Relaxed structures: CaSO4

In CaSO4, every Ca atom was replaced by Mg, Cd or Ba. Each began in the structure of CaSO4, and the atoms and the lattice relaxed within its symmetry.

MgSO4 (Cmcm), relaxed in r2SCAN:
{"group": "Cmcm", "cell": {"a": 6.42, "b": 7.089, "c": 6.109}, "sites": [["Mg", "4c", 0, 0.0807, 0.25], ["O", "8f", 0, 0.1847, 0.5595], ["O", "8g", 0.1853, 0.4351, 0.75], ["S", "4c", 0, 0.3164, 0.75]]}

MgSO4 (Cmcm), relaxed in PBEsol:
{"group": "Cmcm", "cell": {"a": 6.429, "b": 7.226, "c": 6.156}, "sites": [["Mg", "4c", 0, 0.0804, 0.25], ["O", "8f", 0, 0.1792, 0.5604], ["O", "8g", 0.1856, 0.4271, 0.75], ["S", "4c", 0, 0.3098, 0.75]]}

CdSO4 (Cmcm), relaxed in r2SCAN:
{"group": "Cmcm", "cell": {"a": 6.79, "b": 6.314, "c": 6.825}, "sites": [["Cd", "4c", 0, 0.1561, 0.25], ["O", "8f", 0, 0.1985, 0.5775], ["O", "8g", 0.1753, 0.4802, 0.75], ["S", "4c", 0, 0.3405, 0.75]]}

BaSO4 (Cmcm), relaxed in PBEsol:
{"group": "Cmcm", "cell": {"a": 7.588, "b": 6.811, "c": 7.759}, "sites": [["Ba", "4c", 0, 0.1727, 0.25], ["O", "8f", 0, 0.1972, 0.5953], ["O", "8g", 0.1586, 0.456, 0.75], ["S", "4c", 0, 0.3271, 0.75]]}

CdSO4 (Cmcm), held on the lattice of CaSO4, relaxed in r2SCAN:
{"group": "Cmcm", "cell": {"a": 7.006, "b": 6.204, "c": 7.012}, "sites": [["Cd", "4c", 0, 0.1555, 0.25], ["O", "8f", 0, 0.1961, 0.5813], ["O", "8g", 0.1706, 0.483, 0.75], ["S", "4c", 0, 0.3408, 0.75]]}
